Relaxed structures: GeSi3C3Sn

Films of GeSi3C3Sn with (11-20) faces were cut to different thicknesses. Each has the bulk's composition, and bare surfaces. Indices refer to the conventional cell of the ordered crystal (P3m1). The in-plane lattice was held at the bulk's, and all atoms relaxed.

The (11-20) surface of GeSi3C3Sn (P3m1), 5.1 Å film, relaxed in PBE:
24
Lattice="11.4759 0 0 0 5.8845 0 0 0 16.3957" pbc="T T F"
Ge 11.451 2.533 5.796
Sn 5.158 1.043 6.45
C 5.994 2.995 6.465
Si 10.368 4.554 6.586
C 8.593 4.735 6.784
Si 2.159 2.876 6.915
Si 7.709 3.144 6.903
C 3.115 1.345 7.399
C 6.065 0.054 8.198
Ge 11.382 0.118 8.198
C 8.525 1.9 8.198
Si 10.399 2.297 8.198
Sn 5.127 3.994 8.198
C 2.85 4.096 8.198
Si 2.222 5.826 8.198
Si 7.936 5.876 8.198
C 3.115 1.345 8.997
Si 2.159 2.876 9.481
Si 7.709 3.144 9.493
C 8.593 4.735 9.612
Si 10.368 4.554 9.809
Sn 5.158 1.043 9.945
C 5.994 2.995 9.93
Ge 11.451 2.533 10.599

The (11-20) surface of GeSi3C3Sn (P3m1), 6.8 Å film, relaxed in PBE:
32
Lattice="11.4759 0 0 0 5.8845 0 0 0 18.0935" pbc="T T F"
Ge 11.446 2.638 5.593
C 6.017 3.054 6.306
Sn 5.095 1.171 6.607
Si 10.396 4.51 6.682
Si 2.106 2.788 6.925
Si 7.703 3.102 6.932
C 3.026 1.217 6.968
C 8.619 4.672 6.972
Si 10.4 2.162 7.888
C 8.494 1.892 8.14
Sn 5.115 3.956 8.082
C 6.02 0.022 8.203
Si 2.378 0.055 8.246
Ge 11.452 0.065 8.221
C 2.876 4.022 8.157
Si 7.923 5.868 8.231
Si 2.378 2.998 9.847
C 2.876 1.079 9.937
Si 7.923 2.926 9.863
C 6.02 2.964 9.89
Ge 11.452 3.007 9.872
Sn 5.115 1.013 10.011
C 8.494 4.834 9.954
Si 10.4 5.104 10.205
C 8.619 1.73 11.121
C 3.026 4.159 11.126
Si 7.703 0.159 11.162
Si 2.106 5.73 11.169
Si 10.396 1.567 11.412
Sn 5.095 4.113 11.487
C 6.017 0.112 11.788
Ge 11.446 5.58 12.501

The (11-20) surface of GeSi3C3Sn (P3m1), 8.5 Å film, relaxed in PBE:
40
Lattice="11.4759 0 0 0 5.8845 0 0 0 19.7913" pbc="T T F"
Ge 0.015 2.535 5.698
C 6.021 3.013 6.325
Sn 5.123 1.078 6.404
Si 10.344 4.451 6.643
C 3.084 1.234 6.99
Si 2.146 2.769 7.016
Si 7.669 3.108 6.975
C 8.597 4.676 6.971
Ge 0.022 0.107 8.028
Si 10.328 2.167 7.981
C 6.004 0.02 8.137
Sn 5.132 3.933 8.075
Si 2.424 0.09 8.264
C 8.449 1.907 8.26
C 2.886 4.036 8.271
Si 7.877 5.865 8.252
C 2.908 1.014 9.896
Sn 5.164 0.999 9.896
Si 2.412 2.98 9.896
C 5.96 2.998 9.896
Si 7.844 2.97 9.896
Ge 11.46 2.98 9.896
C 8.438 4.934 9.896
Si 10.335 5.069 9.896
Si 2.424 0.09 11.528
C 8.449 1.907 11.532
C 2.886 4.036 11.52
Si 7.877 5.865 11.54
C 6.004 0.02 11.654
Sn 5.132 3.933 11.716
Ge 0.022 0.107 11.763
Si 10.328 2.167 11.811
C 3.084 1.234 12.802
Si 2.146 2.769 12.775
Si 7.669 3.108 12.816
C 8.597 4.676 12.82
Si 10.344 4.451 13.148
Sn 5.123 1.078 13.387
C 6.021 3.013 13.466
Ge 0.015 2.535 14.093
